Crystal record: Dy3CoGaS7 (P63)

The starting structure is Materials Project mp-1192256.

VASP relaxed the atoms and the lattice in PBE, with PBE PAW potentials (S, Co, Ga_d, Dy_3), a 520 eV cutoff, Gaussian smearing of 0.05 eV and 3×3×4 k-points along the computed cell's own vectors. The spins are collinear and spin–orbit coupling is left out, so no moment has an orbital part. An atom's moment is the part within a sphere round it, so the atoms' moments needn't add up to the cell's. In a test, such moments on V to Ni lay typically 0.2 to 0.4 μB from measured ordered moments. In a test, a search of spin orders like the one below ended with antiparallel spins for three in four known antiferromagnets, and with parallel ones for seven in eight ferromagnets.

Computing times, on virtual CPUs of a shared Intel Xeon server
Method | k-points | Work | Runs | Total CPU time
PBE (VASP) | 3×3×4 | 1 cell of 24 atoms, relaxed | 3 | 95 min
A total includes any relaxation, mostly from another method's geometry, and further runs for band edges, spin states, other properties or references, whose cells and meshes can differ.

The 4f electrons of Dy are frozen in the core, as in Dy³⁺, so no computed moment includes theirs. By Hund's rules the free ion has 10 μB, from spin and orbit together, and a crystal's field can lower that. The PBE formation energy is against the pure elements, each relaxed by the same method. It includes the fitted corrections of Wang et al. (2021) that the Materials Project uses: −0.503 eV for each S. In a test on known compounds, such values lay typically 0.05 eV per atom from measured enthalpies, and over 0.18 in one case of ten. It doesn't show whether the crystal is stable against other compounds.

The crystal is hexagonal, P63 (No. 173), with a = 9.520 Å, c = 6.172 Å. These and the sites are of the conventional cell, and the computed one has 24 atoms.

Element | Site | Position | Spin moment in PBE, without the 4f electrons of Dy (μB)
S | 6c | 0.5203, 0.0845, 0.0573 | 0.00
S | 2b | 1/3, 2/3, 0.0344 | 0.00
S | 6c | 0.0980, 0.2235, 0.2279 | 0.01
Co | 2a | 0, 0, 0.4819 | 0.84
Ga | 2b | 1/3, 2/3, 0.4005 | 0.00
Dy | 6c | 0.3740, 0.2161, 0.3265 | 0.02

Net spin moment of the 24-atom cell, without the 4f electrons of Dy: PBE gives 2.00 μB
Formation energy: PBE gives −1.757 eV/atom
Volume: PBE gives 20.19 Å³ per atom

In PBE the state given has parallel spins, and no gap or one of under 0.1 eV. Its spins started with sizes of 4 μB on Co. The crystal was first relaxed from a start with parallel spins, and one other pattern of signs was then tried at that geometry. The first state is the one given. The other had antiparallel spins that cancel, and lay 100 meV per atom of Co above it. An order that wasn't tried may lie lower. The relaxation kept the symmetry of the atoms and their starting spins. Any distortions of under 0.02 Å were then averaged out.

The measured lattice constant a is 9.5313 Å (Rudyk, 2014), while PBE gives 9.520 Å. The measured lattice constant c is 6.0733 Å (Rudyk, 2014), while PBE gives 6.172 Å.